V2RuPt (Cmmm)

The starting structure is a calculated one from the Open Quantum Materials Database.

Method
We optimised the atoms and lattice with plane-wave r2SCAN in VASP, keeping the symmetry. We then ran RPA@r2SCAN (VASP) on the result. For comparison we relaxed it with PBEsol (VASP) and the machine-learned potential SevenNet-0.

Computing times, on virtual CPUs of a shared Intel Xeon server
Method | k-points | One run
r2SCAN (VASP) | 7×7×9 | not given
r2SCAN (GPAW) | 7×7×9 | 5.4 min on 8 CPUs
PBEsol (VASP) | 7×7×9 | not given
OFR2 (VASP) | 7×7×9 | not given
RPA@r2SCAN (VASP) | n/a | not given
SevenNet-0 | n/a | under 1 s on 1 CPU
One run is the wall time to compute the 8-atom cell from scratch, at fixed geometry with those k-points, plus any analysis of its bands, orbitals and charges, which differs between methods. The RPA's time for a cell covers about twenty starts of its program, on the primitive cell and several k-meshes, which count as one run.

The RPA's numerical error is about 5 meV per atom in a crystal with a clear gap and 15 in one without, or at times three times that, so it doesn't resolve smaller differences. The density of states is a broadened average over interpolated bands, and can be 20% or more from the value at the Fermi level itself.

Structure
The crystal is orthorhombic (Cmmm). Its primitive cell in POSCAR format:
V2RuPt
1.0
3.5853 -3.8871 0
3.5853 3.8871 0
0 0 3.9538
V Ru Pt
4 2 2
Direct
0 0 0
0.5 0.5 0
0.7893 0.2107 0.5
0.2107 0.7893 0.5
0.2806 0.2806 0.5
0.7194 0.7194 0.5
0 0.5 0
0.5 0 0

Properties
Method | Formation energy (eV/atom) | Volume per atom (Å³) | Bulk modulus (GPa) | Density of states within 0.4 eV of E_F (states/eV per atom)
r2SCAN | −0.464 | 13.78 | n/a | 0.75
PBEsol | −0.411 | 13.50 | n/a | 0.84
RPA@r2SCAN | −0.449 | n/a | n/a | n/a
SevenNet-0 | −0.388 | 14.05 | 253 | n/a

It has no band gap in r2SCAN, and the states at the Fermi level are mainly V d.

Stability
At 0 K, SevenNet-0 finds it unstable, with imaginary vibration at the zone centre (down to 74i cm⁻¹).